Relaxed structures: Ag2AlGaSSe3

In Ag2AlGaSSe3, every Ag atom was replaced by Cu or Au. Each began in the structure of Ag2AlGaSSe3, and the atoms and the lattice relaxed within its symmetry.

Ag2AlGaSSe3 (P1), relaxed in LDA (GPAW):
8
Lattice="6.1151 -2.9089 0.06 6.1176 2.914 0.0613 -2.7167 0 5.0358" pbc="T T T"
Ag 10.355 -0.039 0.981
Se 2.272 1.308 1.351
Ga 6.632 -0.064 1.965
S 4.746 -1.247 2.583
Al 2.909 -0.077 3.187
Se 7.266 1.335 3.813
Ag -0.857 -0.057 4.181
Se 3.383 1.29 5.085

Cu2AlGaSSe3 (P1), relaxed in PBEsol (VASP):
8
Lattice="6.084 -2.7441 0.1868 6.0875 2.7508 0.1879 -2.5962 -0.0006 4.839" pbc="T T T"
Cu 10.343 0.015 1.049
Se 2.422 1.284 1.268
Ga 6.608 -0.097 2.066
S 4.78 -1.421 2.609
Al 2.986 -0.11 3.147
Se 7.172 1.31 3.952
Cu -0.785 0.003 4.168
Se 3.479 1.333 5.016

Cu2AlGaSSe3 (P1), relaxed in LDA (GPAW):
8
Lattice="6.0384 -2.7169 0.1886 6.0428 2.7256 0.1893 -2.5743 -0.0014 4.7944" pbc="T T T"
Cu 10.266 0.014 1.041
Se 2.412 1.27 1.251
Ga 6.562 -0.092 2.05
S 4.74 -1.421 2.589
Al 2.965 -0.109 3.121
Se 7.117 1.304 3.931
Cu -0.776 0.002 4.134
Se 3.456 1.332 4.969

Au2AlGaSSe3 (P1), relaxed in PBEsol (VASP):
8
Lattice="5.6153 -3.0728 -0.5783 5.6483 3.1475 -0.5555 -3.0313 0.0015 5.4826" pbc="T T T"
Se 7.475 -1.61 0.268
Au 8.974 0.261 0.799
Ga 5.942 0.104 1.117
S 4.323 -1.04 2.302
Al 2.479 0.229 2.827
Se 1.074 -1.646 3.524
Au 4.516 1.907 3.905
Se 2.26 1.623 4.827

Au2AlGaSSe3 (P1), relaxed in LDA (GPAW):
8
Lattice="5.5284 -2.9899 -0.5654 5.6057 3.155 -0.5905 -3.0134 -0.0622 5.4005" pbc="T T T"
Se 7.369 -1.582 0.208
Au 8.886 0.283 0.716
Ga 5.87 0.138 1.067
S 4.276 -1.027 2.27
Al 2.434 0.224 2.768
Se 1.054 -1.634 3.496
Au 4.454 1.934 3.836
Se 2.193 1.618 4.742

Au2AlGaSSe3 (P1), held on the lattice of Ag2AlGaSSe3, relaxed in r2SCAN (VASP):
8
Lattice="6.1268 -2.9949 -0.0147 6.1292 3 -0.0129 -2.7846 0.0004 5.1787" pbc="T T T"
Se 8.375 -1.586 1.094
Au 10.035 0.154 1.642
Ga 6.645 0.041 1.711
S 4.86 -1.031 2.71
Al 2.936 0.145 3.046
Se 7.528 1.359 3.565
Au 5.314 1.986 4.31
Se 3.057 1.461 5.088

Au2AlGaSSe3 (P1), held on the lattice of Ag2AlGaSSe3, relaxed in PBEsol (VASP):
8
Lattice="6.1482 -2.9448 0.0423 6.1504 2.9494 0.0445 -2.7461 0.0009 5.1016" pbc="T T T"
Se 2.277 1.361 1.062
Au 10.107 0.109 1.722
Ga 6.693 0.042 1.754
S 4.911 -1.052 2.766
Al 2.983 0.152 3.039
Se 7.575 1.311 3.644
Au 5.345 2.019 4.276
Se 3.098 1.49 5.087

Au2AlGaSSe3 (P1), held on the lattice of Ag2AlGaSSe3, relaxed in LDA (GPAW):
8
Lattice="6.1158 -2.9077 0.0618 6.1184 2.913 0.063 -2.7156 -0.0001 5.0383" pbc="T T T"
Se 2.253 1.306 1.062
Au 10.097 0.079 1.657
Ga 6.676 0.038 1.773
S 4.887 -1.062 2.762
Al 2.964 0.117 3.034
Se 7.529 1.277 3.676
Au 5.322 2.139 4.222
Se 3.107 1.467 5.049
